Relaxed structures: Nb3W

One point defect at a time was put into Nb3W: Nb vacancy; W-on-Nb antisite; W vacancy. The perfect cell has 32 atoms. Its lattice was held, and the atoms relaxed.

A neutral Nb vacancy in Nb3W (R-3m), 32-atom cell, relaxed in r2SCAN:
{"group": "C2/m", "cell": {"a": 15.968, "b": 9.219, "c": 9.232, "beta": 125.21}, "sites": [["Nb", "2a", 0, 0, 0], ["Nb", "4e", 0.25, 0.25, 0], ["Nb", "4f", 0.25, 0.25, 0.5], ["Nb", "4i", 0.1193, 0.5, 0.8606], ["Nb", "4i", 0.1258, 0, 0.3808], ["Nb", "4i", 0.2492, 0, 0.7509], ["Nb", "8j", 0.0003, 0.2484, 0.2476], ["Nb", "8j", 0.1208, 0.2617, 0.6191], ["Nb", "8j", 0.1268, 0.2538, 0.1261], ["W", "2b", 0, 0.5, 0], ["W", "2c", 0, 0, 0.5], ["W", "4i", 0.1246, 0.5, 0.3774], ["W", "4i", 0.1262, 0, 0.8721], ["W", "4i", 0.2482, 0, 0.2494]]}

A neutral Nb vacancy in Nb3W (R-3m), 32-atom cell, relaxed in PBEsol:
{"group": "C2/m", "cell": {"a": 15.782, "b": 9.173, "c": 9.127, "beta": 124.93}, "sites": [["Nb", "2d", 0, 0.5, 0.5], ["Nb", "4e", 0.25, 0.25, 0], ["Nb", "4f", 0.25, 0.25, 0.5], ["Nb", "4i", 0.1195, 0, 0.8787], ["Nb", "4i", 0.1259, 0.5, 0.3714], ["Nb", "4i", 0.2496, 0.5, 0.2479], ["Nb", "8j", 0.0002, 0.2516, 0.2525], ["Nb", "8j", 0.1213, 0.2396, 0.1227], ["Nb", "8j", 0.1265, 0.2464, 0.6273], ["W", "2b", 0, 0.5, 0], ["W", "2c", 0, 0, 0.5], ["W", "4i", 0.1246, 0, 0.3719], ["W", "4i", 0.1262, 0.5, 0.88], ["W", "4i", 0.2481, 0.5, 0.7471]]}

A neutral W-on-Nb antisite in Nb3W (R-3m), 32-atom cell, relaxed in r2SCAN:
{"group": "C2/m", "cell": {"a": 15.968, "b": 9.219, "c": 9.232, "beta": 125.21}, "sites": [["Nb", "2a", 0, 0, 0], ["Nb", "4e", 0.25, 0.25, 0], ["Nb", "4f", 0.25, 0.25, 0.5], ["Nb", "4i", 0.1237, 0.5, 0.8715], ["Nb", "4i", 0.1255, 0, 0.3759], ["Nb", "4i", 0.2497, 0.5, 0.2498], ["Nb", "8j", 0.0001, 0.2499, 0.7499], ["Nb", "8j", 0.1238, 0.2521, 0.6237], ["Nb", "8j", 0.1253, 0.2503, 0.1253], ["W", "2b", 0, 0.5, 0], ["W", "2c", 0, 0, 0.5], ["W", "2d", 0, 0.5, 0.5], ["W", "4i", 0.1236, 0.5, 0.3762], ["W", "4i", 0.1253, 0, 0.8749], ["W", "4i", 0.2496, 0.5, 0.7498]]}

A neutral W-on-Nb antisite in Nb3W (R-3m), 32-atom cell, relaxed in PBEsol:
{"group": "C2/m", "cell": {"a": 15.782, "b": 9.173, "c": 9.127, "beta": 124.93}, "sites": [["Nb", "2d", 0, 0.5, 0.5], ["Nb", "4e", 0.25, 0.25, 0], ["Nb", "4f", 0.25, 0.25, 0.5], ["Nb", "4i", 0.124, 0, 0.8759], ["Nb", "4i", 0.1254, 0.5, 0.3751], ["Nb", "4i", 0.2498, 0, 0.7496], ["Nb", "8j", 0.0001, 0.2499, 0.7504], ["Nb", "8j", 0.1239, 0.2483, 0.1239], ["Nb", "8j", 0.1252, 0.2497, 0.6252], ["W", "2a", 0, 0, 0], ["W", "2b", 0, 0.5, 0], ["W", "2c", 0, 0, 0.5], ["W", "4i", 0.1237, 0, 0.3714], ["W", "4i", 0.1253, 0.5, 0.8756], ["W", "4i", 0.2496, 0, 0.2494]]}

A neutral W vacancy in Nb3W (R-3m), 32-atom cell, relaxed in r2SCAN:
{"group": "R-3m", "cell": {"a": 9.219, "c": 22.628}, "sites": [["Nb", "9d", 0, 0.5, 0.5], ["Nb", "9e", 0, 0.5, 0], ["Nb", "18h", 0.0033, 0.5017, 0.2486], ["Nb", "18h", 0.0035, 0.5018, 0.8761], ["Nb", "18h", 0.0122, 0.5061, 0.6255], ["W", "3b", 0, 0, 0.5], ["W", "6c", 0, 0, 0.1268], ["W", "6c", 0, 0, 0.2511], ["W", "6c", 0, 0, 0.3732]]}

A neutral W vacancy in Nb3W (R-3m), 32-atom cell, relaxed in PBEsol:
{"group": "R-3m", "cell": {"a": 9.173, "c": 22.301}, "sites": [["Nb", "9d", 0, 0.5, 0.5], ["Nb", "9e", 0, 0.5, 0], ["Nb", "18h", 0.0033, 0.5017, 0.3759], ["Nb", "18h", 0.0034, 0.5017, 0.7488], ["Nb", "18h", 0.0104, 0.5052, 0.1256], ["W", "3a", 0, 0, 0], ["W", "6c", 0, 0, 0.1267], ["W", "6c", 0, 0, 0.2493], ["W", "6c", 0, 0, 0.3741]]}
